Relaxed structures: AlN

One point defect at a time was put into AlN: N vacancy; Al vacancy; N-on-Al antisite. The perfect cell has 36 atoms. Its lattice was held, and the atoms relaxed.

A neutral N vacancy in AlN (P63mc), 36-atom cell, spin-polarized, relaxed in LDA (VASP):
{"group": "R3m", "cell": {"a": 9.284, "c": 14.86}, "sites": [["Al", "3a", 0, 0, 0.277], ["Al", "3a", 0, 0, 0.6105], ["Al", "3a", 0, 0, 0.9444], ["Al", "9b", 0.1089, 0.2177, 0.4441], ["Al", "9b", 0.1099, 0.555, 0.7773], ["Al", "9b", 0.1108, 0.2215, 0.7773], ["Al", "18c", 0.0001, 0.3337, 0.6109], ["N", "3a", 0, 0, 0.0719], ["N", "3a", 0, 0, 0.7379], ["N", "9b", 0.1108, 0.5554, 0.905], ["N", "9b", 0.1111, 0.2221, 0.9047], ["N", "9b", 0.1111, 0.2222, 0.5718], ["N", "18c", 0.0002, 0.3339, 0.0712]]}

A neutral Al vacancy in AlN (P63mc), 36-atom cell, spin-polarized, relaxed in LDA (VASP):
{"group": "R3m", "cell": {"a": 9.284, "c": 14.86}, "sites": [["Al", "3a", 0, 0, 0.6086], ["Al", "3a", 0, 0, 0.9438], ["Al", "9b", 0.1076, 0.5538, 0.1097], ["Al", "9b", 0.1102, 0.2204, 0.111], ["Al", "9b", 0.1109, 0.2217, 0.7769], ["Al", "18c", 0.0013, 0.3313, 0.9451], ["N", "3a", 0, 0, 0.071], ["N", "3a", 0, 0, 0.4194], ["N", "3a", 0, 0, 0.7368], ["N", "9b", 0.0894, 0.5447, 0.9017], ["N", "9b", 0.109, 0.5545, 0.238], ["N", "9b", 0.1104, 0.2207, 0.9042], ["N", "18c", 0.0015, 0.3339, 0.7379]]}

A neutral N-on-Al antisite in AlN (P63mc), 36-atom cell, relaxed in LDA (VASP):
{"group": "R3m", "cell": {"a": 9.284, "c": 14.86}, "sites": [["Al", "3a", 0, 0, 0.6096], ["Al", "3a", 0, 0, 0.9451], ["Al", "9b", 0.1019, 0.551, 0.1088], ["Al", "9b", 0.1094, 0.2189, 0.1145], ["Al", "9b", 0.1111, 0.2221, 0.7775], ["Al", "18c", 0.0001, 0.3319, 0.9438], ["N", "3a", 0, 0, 0.0721], ["N", "3a", 0, 0, 0.2997], ["N", "3a", 0, 0, 0.39], ["N", "3a", 0, 0, 0.7366], ["N", "9b", 0.0966, 0.5483, 0.9061], ["N", "9b", 0.1102, 0.2204, 0.9042], ["N", "9b", 0.1106, 0.2212, 0.5683], ["N", "18c", 0.0024, 0.3352, 0.7377]]}
